Cubic BaSrZrTiO6 from first principles

This crystal was derived from BaSrTi2O6 (R3m; itself made from BaTiO3 by substitution) by replacing 50% of the Ti by Zr in an ordered pattern.

Method
The geometry is from PBEsol (Quantum ESPRESSO, 40 Ry cutoff) under symmetry constraints. Single-point runs followed with the hybrid PBE0+D3(BJ) (our DFT code). Values from PBE+U (our DFT code; an effective U of 4 eV on Ti d (orthogonalised atomic orbitals)) follow a separate relaxation.

Computing times, on virtual CPUs of a shared Intel Xeon (Granite Rapids) server
Method | k-points | One run
PBEsol (Quantum ESPRESSO) | 6×6×6 | not given
PBE+U (our DFT code) | 6×6×6 | 16 s on 1 CPU
r2SCAN (our DFT code) | 6×6×6 | 22 s on 1 CPU
PBE0+D3(BJ) (our DFT code) | 3×3×3 | 44 s on 1 CPU
One run is the wall time to compute the 10-atom cell from scratch, at fixed geometry with those k-points, plus any analysis of its bands, orbitals and charges, which differs between methods.

Properties
Property | Method and value
Band gap (eV) | PBEsol gives 2.40, PBE0+D3(BJ) gives 4.71, PBE+U gives 2.70
Formation energy (eV/atom) | PBEsol gives −3.307
Volume per atom (Å³) | PBEsol gives 13.23, PBE+U gives 13.70
Bulk modulus (GPa) | PBE+U gives 158
Harmonic-mean electron mass (m_e) | PBE+U gives 0.688
Shear modulus (GPa) | PBE+U gives 95

In PBEsol the gap is direct; the valence edge is mainly O p; the conduction edge is mainly Ti d and Zr d.

Experiment
A sample of this composition has been made, with a cell that fits Pm-3m (Rout, 2006).

Stability
At 0 K, PBEsol finds it unstable, with imaginary vibration at the zone centre (down to 88i cm⁻¹).

Structure
The crystal is cubic (F-43m). Its primitive cell in extended XYZ format, in Å:
10
Lattice="0 3.3023 -4.6702 2.8599 -1.6512 -4.6702 -2.8599 -1.6512 -4.6702" pbc="T T T"
O 1.389 -0.802 -9.334
O -1.389 -0.802 -9.334
O 0 1.603 -9.334
O -1.389 0.802 -11.601
O 1.389 0.802 -11.601
O 0 -1.603 -11.601
Zr 0 0 -3.462
Ti 0 0 -10.468
Sr 0 0 -13.97
Ba 0 0 -6.965

Zr has 6 O at 2.08 Å; Ti has 6 O at 1.96 Å.